Relaxed structures: Y2CoRu3P4

Biaxial strain was applied to Y2CoRu3P4 in the (001) plane. Positive strain is tensile. Indices refer to the conventional cell of the ordered crystal (C222). On the tetragonal axes of the simpler crystal in which Ru and Co aren't told apart, (001) is of the type {110}. The atoms and the rest of the lattice relaxed, so that the only stress is the imposed one.

Y2CoRu3P4 (C222), -1% biaxial strain in the (001) plane, relaxed in r2SCAN:
{"group": "C222", "cell": {"a": 5.544, "b": 9.512, "c": 5.628}, "sites": [["Co", "2a", 0, 0, 0], ["P", "8l", 0.2456, 0.1263, 0.2461], ["Ru", "2b", 0, 0.5, 0], ["Ru", "2c", 0, 0.5, 0.5], ["Ru", "2d", 0, 0, 0.5], ["Y", "4k", 0.25, 0.25, 0.7507]]}

Y2CoRu3P4 (C222), -1% biaxial strain in the (001) plane, relaxed in PBEsol:
{"group": "C222", "cell": {"a": 5.511, "b": 9.44, "c": 5.597}, "sites": [["Co", "2a", 0, 0, 0], ["P", "8l", 0.245, 0.1271, 0.2456], ["Ru", "2b", 0, 0.5, 0], ["Ru", "2c", 0, 0.5, 0.5], ["Ru", "2d", 0, 0, 0.5], ["Y", "4k", 0.25, 0.25, 0.7507]]}

Y2CoRu3P4 (C222), +1% biaxial strain in the (001) plane, relaxed in r2SCAN:
{"group": "C222", "cell": {"a": 5.656, "b": 9.705, "c": 5.572}, "sites": [["Co", "2c", 0, 0.5, 0.5], ["P", "8l", 0.246, 0.3756, 0.2539], ["Ru", "2a", 0, 0, 0], ["Ru", "2b", 0, 0.5, 0], ["Ru", "2d", 0, 0, 0.5], ["Y", "4k", 0.25, 0.25, 0.7502]]}

Y2CoRu3P4 (C222), +1% biaxial strain in the (001) plane, relaxed in PBEsol:
{"group": "C222", "cell": {"a": 5.623, "b": 9.631, "c": 5.537}, "sites": [["Co", "2c", 0, 0.5, 0.5], ["P", "8l", 0.2455, 0.3744, 0.2544], ["Ru", "2a", 0, 0, 0], ["Ru", "2b", 0, 0.5, 0], ["Ru", "2d", 0, 0, 0.5], ["Y", "4k", 0.25, 0.25, 0.7503]]}

Y2CoRu3P4 (C222), +2% biaxial strain in the (001) plane, relaxed in r2SCAN:
{"group": "C222", "cell": {"a": 5.712, "b": 9.801, "c": 5.548}, "sites": [["Co", "2a", 0, 0, 0], ["P", "8l", 0.246, 0.1231, 0.2459], ["Ru", "2b", 0, 0.5, 0], ["Ru", "2c", 0, 0.5, 0.5], ["Ru", "2d", 0, 0, 0.5], ["Y", "4k", 0.25, 0.25, 0.7493]]}

Y2CoRu3P4 (C222), +2% biaxial strain in the (001) plane, relaxed in PBEsol:
{"group": "C222", "cell": {"a": 5.678, "b": 9.727, "c": 5.512}, "sites": [["Co", "2c", 0, 0.5, 0.5], ["P", "8l", 0.2455, 0.3755, 0.2545], ["Ru", "2a", 0, 0, 0], ["Ru", "2b", 0, 0.5, 0], ["Ru", "2d", 0, 0, 0.5], ["Y", "4k", 0.25, 0.25, 0.7508]]}

Y2CoRu3P4 (C222), +2% biaxial strain in the (001) plane, relaxed in HSE06:
{"group": "C222", "cell": {"a": 5.687, "b": 9.737, "c": 5.53}, "sites": [["Co", "2c", 0, 0.5, 0.5], ["P", "8l", 0.2481, 0.3763, 0.2519], ["Ru", "2a", 0, 0, 0], ["Ru", "2b", 0, 0.5, 0], ["Ru", "2d", 0, 0, 0.5], ["Y", "4k", 0.25, 0.25, 0.7501]]}

Y2CoRu3P4 (C222), +2% biaxial strain in the (001) plane, other dimensions held, relaxed in r2SCAN:
{"group": "C222", "cell": {"a": 5.712, "b": 9.801, "c": 5.598}, "sites": [["Co", "2a", 0, 0, 0], ["P", "8l", 0.246, 0.1226, 0.246], ["Ru", "2b", 0, 0.5, 0], ["Ru", "2c", 0, 0.5, 0.5], ["Ru", "2d", 0, 0, 0.5], ["Y", "4k", 0.25, 0.25, 0.7495]]}

Y2CoRu3P4 (C222), +2% biaxial strain in the (001) plane, other dimensions held, relaxed in PBEsol:
{"group": "C222", "cell": {"a": 5.678, "b": 9.727, "c": 5.565}, "sites": [["Co", "2c", 0, 0.5, 0.5], ["P", "8l", 0.2455, 0.376, 0.2544], ["Ru", "2a", 0, 0, 0], ["Ru", "2b", 0, 0.5, 0], ["Ru", "2d", 0, 0, 0.5], ["Y", "4k", 0.25, 0.25, 0.7505]]}
